Relaxed structures: CdGa4As4Se

In CdGa4As4Se, one Ga atom in 12 (site 2 of 4) was replaced by Zn or Ge. All runs used one cell of 30 atoms, in which the atoms and the lattice relaxed.

CdGa4As4Se (Cm), relaxed in PBE (GPAW):
{"group": "Cm", "cell": {"a": 7.124, "b": 4.115, "c": 17.2, "beta": 97.96}, "sites": [["As", "2a", 0.0484, 0.5, 0.6452], ["As", "2a", 0.1502, 0, 0.4504], ["As", "2a", 0.2515, 0.5, 0.2555], ["As", "2a", 0.4468, 0.5, 0.8401], ["Cd", "2a", 0.498, 0.5, 0.9934], ["Ga", "2a", 0.0974, 0.5, 0.7924], ["Ga", "2a", 0.1992, 0, 0.5976], ["Ga", "2a", 0.3009, 0.5, 0.4027], ["Ga", "2a", 0.4026, 0, 0.2088], ["Se", "2a", 0.355, 0, 0.0638]]}

Zn substituting for Ga (site 2 of 4) in CdGa4As4Se (Cm), 1 in 12, relaxed in PBE (GPAW):
30
Lattice="0.0009 -7.1208 -0.0146 -6.1681 3.5612 0.0293 2.1167 -1.2221 -16.9836" pbc="T T T"
Se -4.048 -2.412 -15.89
Se 0.066 -2.409 -15.905
Se -1.994 1.151 -15.885
Ga -4.069 -2.401 -13.413
Ga 0.046 -2.397 -13.428
Ga -2.015 1.163 -13.409
As -2.006 -3.584 -12.636
As -4.066 -0.03 -12.622
As 0.045 -0.026 -12.631
Ga -2.03 -3.592 -10.119
Ga -4.071 -0.005 -10.104
Ga 0.054 -0.031 -10.111
As 0.045 -4.771 -9.325
As -2.013 -1.213 -9.311
As -4.064 2.346 -9.282
Ga 0.023 -4.757 -6.8
Ga -2.036 -1.201 -6.785
Zn -4.095 2.364 -6.8
As -4.085 -2.41 -6.034
As 0.046 -2.378 -6.048
As -2.045 1.181 -6.039
Ga -0.012 -2.381 -3.563
Ga -4.111 -2.359 -3.548
Ga -2.051 1.184 -3.547
As -2.058 -3.567 -2.722
As -4.108 0.006 -2.707
As 0.012 -0.007 -2.73
Cd -2.058 -3.561 -0.115
Cd -4.112 0.003 -0.1
Cd 0.002 -0.001 -0.122

Ge substituting for Ga (site 2 of 4) in CdGa4As4Se (Cm), 1 in 12, relaxed in PBE (GPAW):
30
Lattice="0.0024 -7.1839 -0.0005 -6.2251 3.594 0.001 2.0771 -1.1992 -16.9467" pbc="T T T"
Se -4.148 -2.392 -15.866
Se 0 -2.396 -15.866
Se -2.073 1.197 -15.859
Ga -4.147 -2.392 -13.381
Ga 0.001 -2.397 -13.381
Ga -2.074 1.197 -13.375
As -2.078 -3.593 -12.636
As -4.15 0.006 -12.635
As 0.005 -0.003 -12.637
Ga -2.061 -3.586 -10.13
Ga -4.148 -0.012 -10.13
Ga -0.009 0.005 -10.13
As 0.002 -4.79 -9.347
As -2.074 -1.197 -9.346
As -4.149 2.395 -9.336
Ga 0.003 -4.79 -6.86
Ga -2.073 -1.198 -6.86
Ge -4.148 2.395 -6.813
As -4.149 -2.369 -6.019
As -0.021 -2.407 -6.019
As -2.051 1.184 -6.017
Ga -4.147 -2.401 -3.489
Ga 0.009 -2.392 -3.489
Ga -2.078 1.2 -3.486
As -2.07 -3.59 -2.71
As -4.148 -0.002 -2.709
As 0.001 0 -2.707
Cd -2.076 -3.591 -0.083
Cd -4.15 0.004 -0.083
Cd 0.002 -0.001 -0.081
